Relaxed structures from a DFT study of interstitial Ta in Y2O3 (Ia-3)

They can include metastable forms and reference structures, such as a clean host or a free molecule. Learned potentials proposed many of the starting structures, and made any amorphous part.

A periodic cell (O48TaY32, charge +2, atomic moments summing to 2.4 μB), relaxed in DD-RSH-CAM:
81
Lattice="0 0 -10.6087 0 10.6087 0 10.6087 0 0" pbc="T T T"
Y 0.041 5.292 -10.604
O 3.833 1.38 -9.595
O 6.76 3.917 -9.614
O 1.542 6.685 -9.569
O 9.049 9.204 -9.422
O 9.572 1.532 -9.232
O 1.068 3.813 -9.22
O 3.934 4.296 -9.158
O 6.497 6.865 -9.21
O 4.214 9.096 -9.246
O 1.391 9.608 -9.185
O 6.682 1.095 -9.11
O 9.21 6.493 -9.048
Y 5.266 2.652 -8.33
Y 0.212 7.969 -8.3
Y 2.993 0.028 -7.984
Y 7.628 5.097 -7.974
Ta 7.959 7.956 -7.961
Y 8.302 0.204 -7.945
Y 2.332 5.27 -7.946
Y 0.061 2.644 -7.597
Y 5.104 7.938 -7.625
O 6.711 9.419 -6.869
O 1.386 1.002 -6.788
O 9.246 4.191 -6.821
O 4.267 1.478 -6.705
O 6.364 3.765 -6.691
O 3.925 6.299 -6.746
O 1.116 6.81 -6.679
O 9.422 9.045 -6.712
O 6.869 6.706 -6.496
O 3.773 9.225 -6.362
O 9.189 1.381 -6.305
O 1.513 3.921 -6.326
Y 5.283 0.001 -5.324
Y 2.66 2.282 -5.305
Y 7.985 2.978 -5.28
Y 0.006 5.303 -5.315
Y 5.324 5.268 -5.305
Y 2.665 7.584 -5.259
Y 0.015 10.59 -5.282
Y 7.946 8.287 -5.103
O 6.789 1.374 -4.303
O 3.867 3.91 -4.29
O 1.497 9.209 -4.263
O 9.113 6.666 -4.215
O 3.923 1.015 -3.867
O 1.026 1.437 -3.923
O 9.598 3.797 -3.926
O 4.304 6.752 -3.928
O 6.305 9.166 -3.926
O 6.706 4.25 -3.833
O 1.387 6.316 -3.817
O 9.233 9.546 -3.774
Y 5.307 2.643 -3.024
Y 0.038 7.929 -2.989
Y 7.6 0.044 -2.664
Y 8.334 5.245 -2.654
Y 3.025 5.289 -2.661
Y 2.298 10.606 -2.659
Y 0.018 2.647 -2.296
Y 5.282 7.966 -2.329
O 9.223 1.042 -1.495
O 1.393 4.281 -1.467
O 6.694 6.339 -1.541
O 3.929 9.584 -1.508
O 6.331 1.489 -1.386
O 4.292 3.836 -1.392
O 9.613 6.726 -1.39
O 1.009 9.124 -1.382
O 3.841 6.693 -1.055
O 6.825 9.233 -1.12
O 1.472 1.379 -1.024
O 9.165 3.919 -1.008
Y 7.977 7.613 -0.211
Y 2.658 8.317 -0.058
Y 10.606 0.023 -0.014
Y 7.95 2.316 -0.038
Y 2.667 3.007 -0.014
Y 5.309 5.309 -0.036
Y 5.321 10.599 -0.004

A periodic cell (O48TaY32, charge +1, atomic moments summing to 1.5 μB), relaxed in DD-RSH-CAM:
81
Lattice="0 0 -10.6087 0 10.6087 0 10.6087 0 0" pbc="T T T"
Y 10.584 0.015 -10.607
Y 0.013 5.301 -10.587
Y 5.312 10.603 -10.607
O 3.808 1.385 -9.59
O 6.746 3.918 -9.617
O 1.54 6.683 -9.566
O 9.08 9.209 -9.442
O 9.578 1.537 -9.232
O 1.049 3.814 -9.213
O 6.475 6.851 -9.214
O 4.202 9.104 -9.242
O 1.392 9.614 -9.175
O 6.667 1.092 -9.127
O 3.922 4.297 -9.127
O 9.224 6.48 -9.077
Y 5.271 2.662 -8.324
Y 0.193 7.97 -8.299
Y 2.992 0.029 -7.975
Y 8.283 0.144 -7.952
Y 7.629 5.158 -7.961
Ta 7.956 7.957 -7.955
Y 2.312 5.274 -7.936
Y 0.032 2.641 -7.587
Y 5.111 7.941 -7.613
O 1.383 1.007 -6.783
O 9.244 4.209 -6.785
O 6.686 9.434 -6.836
O 4.255 1.486 -6.699
O 6.335 3.765 -6.679
O 3.912 6.298 -6.736
O 1.1 6.806 -6.669
O 9.44 9.062 -6.699
O 6.832 6.701 -6.471
O 9.166 1.384 -6.297
O 1.495 3.918 -6.321
O 3.764 9.227 -6.345
Y 5.288 0.001 -5.324
Y 2.647 2.285 -5.297
Y 7.97 2.988 -5.285
Y 5.328 5.286 -5.305
Y 10.599 5.307 -5.305
Y 2.656 7.586 -5.252
Y 10.599 10.585 -5.292
Y 7.928 8.284 -5.141
O 6.766 1.387 -4.297
O 3.833 3.919 -4.283
O 1.479 9.213 -4.263
O 9.1 6.666 -4.207
O 1.018 1.452 -3.92
O 9.591 3.795 -3.917
O 4.297 6.78 -3.916
O 6.295 9.183 -3.91
O 3.914 1.019 -3.845
O 6.696 4.257 -3.817
O 1.383 6.324 -3.797
O 9.226 9.573 -3.77
Y 5.291 2.652 -3.019
Y 0.013 7.941 -2.994
Y 2.283 0.005 -2.655
Y 7.587 0.047 -2.662
Y 3.02 5.297 -2.648
Y 8.325 5.255 -2.641
Y 0.013 2.649 -2.284
Y 5.29 7.971 -2.309
O 9.217 1.043 -1.486
O 1.389 4.284 -1.456
O 6.686 6.337 -1.536
O 3.919 9.587 -1.505
O 6.321 1.505 -1.387
O 4.287 3.848 -1.383
O 9.618 6.727 -1.395
O 1.008 9.127 -1.387
O 6.811 9.247 -1.096
O 1.469 1.383 -1.02
O 9.145 3.915 -1.006
O 3.824 6.698 -1.041
Y 7.984 7.628 -0.167
Y 7.943 2.313 -0.018
Y 2.656 3.018 -0.006
Y 5.314 5.327 -0.011
Y 2.648 8.323 -0.05

A periodic cell (O48TaY32, atomic moments summing to 0.6 μB), relaxed in DD-RSH-CAM:
81
Lattice="0 0 -10.6087 0 10.6087 0 10.6087 0 0" pbc="T T T"
Y 10.581 0.006 -10.588
Y 0.007 5.324 -10.581
Y 5.312 10.6 -10.6
O 3.801 1.388 -9.584
O 6.741 3.91 -9.614
O 1.547 6.678 -9.575
O 9.107 9.225 -9.453
O 9.576 1.547 -9.235
O 1.044 3.817 -9.216
O 6.46 6.803 -9.224
O 4.211 9.125 -9.243
O 1.393 9.614 -9.17
O 6.67 1.09 -9.127
O 3.923 4.29 -9.131
O 9.225 6.46 -9.106
Y 5.272 2.66 -8.322
Y 0.134 7.972 -8.281
Y 2.983 0.017 -7.969
Y 7.632 5.17 -7.972
Ta 7.956 7.956 -7.957
Y 8.281 0.133 -7.94
Y 2.32 5.285 -7.942
Y 0.032 2.642 -7.59
Y 5.17 7.939 -7.631
O 1.38 1.013 -6.78
O 9.242 4.211 -6.784
O 6.688 9.452 -6.806
O 4.26 1.484 -6.697
O 6.337 3.756 -6.678
O 3.91 6.298 -6.741
O 1.091 6.784 -6.67
O 9.452 9.106 -6.688
O 6.806 6.689 -6.46
O 9.171 1.393 -6.299
O 1.502 3.914 -6.327
O 3.756 9.234 -6.336
Y 2.653 2.283 -5.295
Y 7.969 2.983 -5.286
Y 5.332 5.297 -5.324
Y 10.6 5.311 -5.311
Y 2.66 7.589 -5.271
Y 5.297 10.587 -5.331
Y 10.588 10.579 -5.297
Y 7.94 8.28 -5.17
O 6.78 1.38 -4.29
O 3.83 3.918 -4.28
O 1.485 9.215 -4.26
O 9.127 6.67 -4.21
O 1.024 1.471 -3.918
O 9.584 3.799 -3.915
O 4.291 6.779 -3.923
O 6.299 9.169 -3.91
O 3.919 1.023 -3.828
O 6.697 4.259 -3.818
O 1.389 6.327 -3.8
O 9.235 9.575 -3.756
Y 5.296 2.653 -3.019
Y 0.018 7.942 -2.983
Y 2.285 0.007 -2.653
Y 7.59 0.031 -2.661
Y 3.019 5.295 -2.65
Y 8.322 5.271 -2.643
Y 0.007 2.649 -2.284
Y 5.286 7.968 -2.32
O 9.216 1.042 -1.485
O 1.385 4.279 -1.473
O 6.678 6.336 -1.547
O 3.915 9.583 -1.502
O 6.328 1.501 -1.389
O 4.28 3.829 -1.385
O 9.613 6.739 -1.393
O 1.013 9.13 -1.38
O 6.785 9.241 -1.091
O 1.474 1.385 -1.024
O 9.132 3.923 -1.013
O 3.818 6.696 -1.043
Y 7.973 7.63 -0.132
Y 7.943 2.319 -0.018
Y 2.65 3.018 -0.007
Y 5.324 5.331 -0.006
Y 2.643 8.321 -0.032

A periodic cell (O48TaY32, charge -1), relaxed in DD-RSH-CAM:
81
Lattice="0 0 -10.6087 0 10.6087 0 10.6087 0 0" pbc="T T T"
Y 10.591 0 -10.577
Y 0.001 5.334 -10.59
Y 5.335 10.576 -10.576
O 3.811 1.387 -9.583
O 6.756 3.904 -9.622
O 1.542 6.674 -9.576
O 9.193 9.216 -9.465
O 9.576 1.541 -9.238
O 1.042 3.804 -9.22
O 9.216 6.448 -9.192
O 6.449 6.719 -9.217
O 4.169 9.133 -9.242
O 1.398 9.621 -9.152
O 6.669 1.134 -9.134
O 3.922 4.287 -9.149
Y 5.282 2.672 -8.326
Y 0.102 7.949 -8.263
Y 2.984 0.021 -7.966
Y 8.263 0.1 -7.963
Y 7.649 5.2 -7.95
Ta 7.957 7.957 -7.955
Y 2.32 5.282 -7.946
Y 0.022 2.631 -7.586
Y 5.203 7.963 -7.649
O 1.382 1.016 -6.761
O 9.243 4.169 -6.776
O 3.906 6.292 -6.759
O 4.261 1.497 -6.692
O 6.335 3.761 -6.674
O 1.135 6.775 -6.669
O 9.465 9.193 -6.696
O 6.696 9.465 -6.72
O 6.72 6.695 -6.448
O 9.155 1.398 -6.293
O 1.492 3.916 -6.329
O 3.762 9.238 -6.336
Y 2.65 2.288 -5.293
Y 7.967 2.983 -5.283
Y 5.322 5.302 -5.335
Y 10.577 5.334 -5.335
Y 2.672 7.586 -5.282
Y 5.302 10.577 -5.321
Y 10.578 10.59 -5.302
Y 7.963 8.262 -5.202
O 6.763 1.381 -4.287
O 3.817 3.915 -4.277
O 1.499 9.219 -4.261
O 9.136 6.669 -4.169
O 1.027 1.483 -3.914
O 9.584 3.808 -3.917
O 4.287 6.763 -3.922
O 6.292 9.153 -3.905
O 3.915 1.027 -3.815
O 6.693 4.261 -3.805
O 1.387 6.329 -3.811
O 9.238 9.575 -3.762
Y 5.295 2.649 -3.014
Y 0.021 7.944 -2.984
Y 7.586 0.02 -2.672
Y 3.014 5.294 -2.654
Y 2.29 0.008 -2.649
Y 8.326 5.282 -2.631
Y 0.008 2.652 -2.289
Y 5.282 7.966 -2.32
O 9.219 1.04 -1.497
O 1.388 4.276 -1.486
O 6.674 6.336 -1.542
O 3.917 9.583 -1.49
O 6.329 1.49 -1.387
O 4.277 3.817 -1.388
O 9.62 6.755 -1.399
O 1.017 9.145 -1.381
O 6.776 9.243 -1.135
O 1.485 1.388 -1.027
O 9.148 3.921 -1.017
O 3.804 6.693 -1.043
Y 7.949 7.649 -0.102
Y 7.945 2.319 -0.02
Y 2.654 3.013 -0.009
Y 5.335 5.322 -0.001
Y 2.632 8.325 -0.02

A periodic cell (O48TaY32, charge +5), relaxed in r2SCAN:
81
Lattice="0 0 -10.6087 0 10.6087 0 10.6087 0 0" pbc="T T T"
Y 2.617 3.025 -10.594
O 1.494 6.656 -9.563
O 3.766 1.431 -9.524
O 6.81 3.895 -9.542
O 8.624 9.198 -9.479
O 6.622 0.689 -9.284
O 4.595 9.251 -9.306
Ta 6.58 9.313 -9.349
O 9.557 1.448 -9.195
O 1.057 3.782 -9.223
O 9.234 6.315 -9.197
O 6.449 7.269 -9.232
O 3.962 4.297 -9.104
O 1.393 9.5 -9.119
Y 5.269 2.694 -8.27
Y 0.013 7.888 -8.265
Y 2.999 0.01 -7.928
Y 2.276 5.26 -7.948
Y 7.665 5.272 -7.924
Y 8.513 0.165 -7.747
Y 0.069 2.673 -7.59
Y 5.117 7.713 -7.415
O 6.696 9.442 -7.303
O 1.415 1.013 -6.804
O 9.237 4.271 -6.819
O 4.297 1.448 -6.671
O 6.369 3.791 -6.692
O 3.839 6.193 -6.689
O 1.016 6.786 -6.691
O 9.578 9.159 -6.695
O 6.732 6.66 -6.35
O 3.835 9.16 -6.37
O 1.503 3.892 -6.337
O 9.24 1.446 -6.231
Y 2.664 2.296 -5.296
Y 7.981 3.007 -5.295
Y 5.303 5.227 -5.251
Y 0.023 5.264 -5.299
Y 2.614 7.551 -5.251
Y 8.004 8.229 -5.308
Y 0.07 10.59 -5.265
Y 5.251 10.591 -5.255
O 6.824 1.322 -4.332
O 9.11 6.658 -4.306
O 1.504 9.187 -4.266
O 3.818 3.883 -4.235
O 1.086 1.465 -3.92
O 9.593 3.781 -3.928
O 4.274 6.764 -3.903
O 6.39 9.083 -3.929
O 3.97 0.975 -3.769
O 6.708 4.228 -3.819
O 1.392 6.304 -3.816
O 9.236 9.529 -3.83
Y 5.335 2.668 -3.062
Y 0.023 7.916 -3.044
Y 7.659 0.018 -2.731
Y 8.341 5.218 -2.708
Y 2.988 5.261 -2.657
Y 2.259 10.559 -2.705
Y 0.023 2.619 -2.332
Y 5.276 7.891 -2.322
O 3.853 9.485 -1.558
O 9.258 0.986 -1.483
O 6.406 1.522 -1.466
O 1.403 4.193 -1.505
O 6.733 6.335 -1.486
O 9.7 6.657 -1.483
O 4.309 3.736 -1.351
O 0.989 9.071 -1.358
O 1.551 1.313 -1.01
O 9.128 3.869 -1.048
O 3.836 6.635 -1.022
O 6.642 9.272 -0.725
Y 4.894 0.39 -0.43
Y 8.181 7.38 -0.202
Y 5.301 5.219 -0.068
Y 2.589 8.234 -0.054
Y 0.067 0.033 -0.016
Y 8.003 2.286 -0.045
Y 0.057 5.215 -0.02
